Relaxed structures: HfZr

Films of HfZr with (11-20) faces were cut to different thicknesses. Each has the bulk's composition, and bare surfaces. The in-plane lattice was held at the bulk's, and all atoms relaxed.

The (11-20) surface of HfZr (P-6m2), 9.7 Å film, relaxed in PBE:
12
Lattice="5.1267 0 0 0 5.5716 0 0 0 21.042" pbc="T T F"
Zr 0 2.922 6.626
Hf 2.563 0.818 6.655
Hf 2.563 3.737 8.147
Zr 0 5.534 8.121
Hf 2.563 0.904 9.72
Zr 0 2.8 9.717
Zr 0 0.014 11.325
Hf 2.563 3.69 11.322
Hf 2.563 0.951 12.895
Zr 0 2.748 12.921
Zr 0 0.136 14.416
Hf 2.563 3.604 14.387

The (11-20) surface of HfZr (P-6m2), 12.9 Å film, relaxed in PBE:
16
Lattice="5.1267 0 0 0 5.5716 0 0 0 24.2588" pbc="T T F"
Zr 0 2.92 6.639
Hf 2.563 0.824 6.669
Zr 0 5.534 8.119
Hf 2.563 3.743 8.152
Hf 2.563 0.911 9.726
Zr 0 2.795 9.72
Hf 2.563 3.703 11.33
Zr 0 5.57 11.321
Hf 2.563 0.917 12.929
Zr 0 2.785 12.938
Zr 0 0.009 14.539
Hf 2.563 3.697 14.533
Hf 2.563 0.957 16.107
Zr 0 2.748 16.14
Zr 0 0.135 17.62
Hf 2.563 3.61 17.59

The (11-20) surface of HfZr (P-6m2), 16.1 Å film, relaxed in PBE:
20
Lattice="5.1267 0 0 0 5.5716 0 0 0 27.4756" pbc="T T F"
Zr 0 2.923 6.636
Hf 2.563 0.829 6.666
Zr 0 5.537 8.119
Hf 2.563 3.747 8.153
Hf 2.563 0.915 9.727
Zr 0 2.794 9.715
Hf 2.563 3.703 11.326
Zr 0 5.57 11.31
Hf 2.563 0.914 12.928
Zr 0 2.783 12.93
Hf 2.563 3.7 14.548
Zr 0 5.569 14.545
Hf 2.563 0.917 16.15
Zr 0 2.784 16.166
Hf 2.563 3.701 17.749
Zr 0 0.008 17.76
Hf 2.563 0.961 19.323
Zr 0 2.751 19.357
Zr 0 0.138 20.84
Hf 2.563 3.614 20.809
